Trigonal Hf2Zr2SSe7 from first principles

This crystal was built from Hf2Ti2SSe7 (P3m1; itself made from HfSe2 by substitution) by replacing Ti by Zr.

Method
We optimised the atoms and lattice with plane-wave rev-vdW-DF2 in Quantum ESPRESSO, keeping the symmetry. We then ran the hybrid HSE06 (VASP) and r2SCAN+rVV10 (VASP) on the result.

Computing times, on virtual CPUs of a shared Intel Xeon server
Method | k-points | One run
rev-vdW-DF2 (Quantum ESPRESSO) | 10×10×1 | 6.6 min on 8 CPUs
r2SCAN+rVV10 (VASP) | 10×10×1 | not given
HSE06 (VASP) | 10×10×1 | not given
One run is the wall time to compute the 12-atom cell from scratch, at fixed geometry with those k-points, plus any analysis of its bands, orbitals and charges, which differs between methods. HSE06 (VASP) takes its exact exchange from every second k-point along each axis.

The formation energy's elemental references include the S8 molecule.

Structure
The crystal is trigonal (P3m1). Its primitive cell in POSCAR format:
Hf2Zr2SSe7
1.0
3.7363 0 0
-1.8681 3.2357 0
0 0 24.4758
S Zr Se Hf
1 2 7 2
Direct
0.3333 0.6667 0.8108
0 0 0.2496
0 0 0.5014
0.6667 0.3333 0.1844
0.3333 0.6667 0.0617
0.6667 0.3333 0.4362
0.3333 0.6667 0.3147
0.6667 0.3333 0.6894
0.3333 0.6667 0.5666
0.6667 0.3333 0.9332
0 0 0.9974
0 0 0.7546

Zr has 6 Se at 2.68 Å.

Properties
Property | Method and value
Band gap (eV) | rev-vdW-DF2 gives 0.27, HSE06 gives 0.93, r2SCAN+rVV10 gives 0.54
Formation energy (eV/atom) | rev-vdW-DF2 gives −1.433
Volume per atom (Å³) | rev-vdW-DF2 gives 24.66
Harmonic-mean electron mass (m_e) | r2SCAN+rVV10 gives 0.511
Harmonic-mean hole mass (m_e) | r2SCAN+rVV10 gives 0.29

In VASP, rev-vdW-DF2 gives a band gap of 0.18 eV.